Relaxed structures: Mo2Se3Te

In Mo2Se3Te, every Mo atom was replaced by Ti, Zr or Re. Each began in the structure of Mo2Se3Te, and the atoms and the lattice relaxed within its symmetry.

Mo2Se3Te (P-6m2), relaxed in rev-vdW-DF2 (VASP):
{"group": "P-6m2", "cell": {"a": 3.359, "c": 26.57}, "sites": [["Mo", "1e", "2/3", "1/3", 0], ["Mo", "1f", "2/3", "1/3", 0.5], ["Mo", "2g", 0, 0, 0.2431], ["Se", "2g", 0, 0, 0.0624], ["Se", "2i", "2/3", "1/3", 0.1807], ["Se", "2i", "2/3", "1/3", 0.3055], ["Te", "2g", 0, 0, 0.429]]}

Ti2Se3Te (P-6m2), relaxed in r2SCAN+D3(BJ) (GPAW):
{"group": "P-6m2", "cell": {"a": 3.539, "c": 25.683}, "sites": [["Se", "2g", 0, 0, 0.0615], ["Se", "2i", "2/3", "1/3", 0.1809], ["Se", "2i", "2/3", "1/3", 0.3039], ["Te", "2g", 0, 0, 0.429], ["Ti", "1e", "2/3", "1/3", 0], ["Ti", "1f", "2/3", "1/3", 0.5], ["Ti", "2g", 0, 0, 0.2422]]}

Zr2Se3Te (P-6m2), relaxed in r2SCAN+D3(BJ) (GPAW):
{"group": "P-6m2", "cell": {"a": 3.739, "c": 26.385}, "sites": [["Se", "2g", 0, 0, 0.0627], ["Se", "2i", "2/3", "1/3", 0.1801], ["Se", "2i", "2/3", "1/3", 0.3056], ["Te", "2g", 0, 0, 0.4281], ["Zr", "1e", "2/3", "1/3", 0], ["Zr", "1f", "2/3", "1/3", 0.5], ["Zr", "2g", 0, 0, 0.2426]]}

Re2Se3Te (P-6m2), spin-polarized, unstable to distortion according to a learned potential, relaxed in r2SCAN+D3(BJ) (GPAW) (doubtful):
{"group": "P-6m2", "cell": {"a": 3.429, "c": 25.673}, "sites": [["Re", "1e", "2/3", "1/3", 0], ["Re", "1f", "2/3", "1/3", 0.5], ["Re", "2g", 0, 0, 0.2423], ["Se", "2g", 0, 0, 0.0607], ["Se", "2i", "2/3", "1/3", 0.1816], ["Se", "2i", "2/3", "1/3", 0.303], ["Te", "2g", 0, 0, 0.4302]]}

Ti2Se3Te (P-6m2), held on the lattice of Mo2Se3Te, relaxed in rev-vdW-DF2 (VASP):
{"group": "P-6m2", "cell": {"a": 3.359, "c": 26.57}, "sites": [["Se", "2g", 0, 0, 0.062], ["Se", "2i", "2/3", "1/3", 0.1798], ["Se", "2i", "2/3", "1/3", 0.3038], ["Te", "2g", 0, 0, 0.4258], ["Ti", "1e", "2/3", "1/3", 0], ["Ti", "1f", "2/3", "1/3", 0.5], ["Ti", "2g", 0, 0, 0.2413]]}

Ti2Se3Te (P-6m2), held on the lattice of Mo2Se3Te, relaxed in r2SCAN+D3(BJ) (GPAW):
{"group": "P-6m2", "cell": {"a": 3.355, "c": 26.535}, "sites": [["Se", "2g", 0, 0, 0.0614], ["Se", "2i", "2/3", "1/3", 0.1811], ["Se", "2i", "2/3", "1/3", 0.3039], ["Te", "2g", 0, 0, 0.4274], ["Ti", "1e", "2/3", "1/3", 0], ["Ti", "1f", "2/3", "1/3", 0.5], ["Ti", "2g", 0, 0, 0.2421]]}
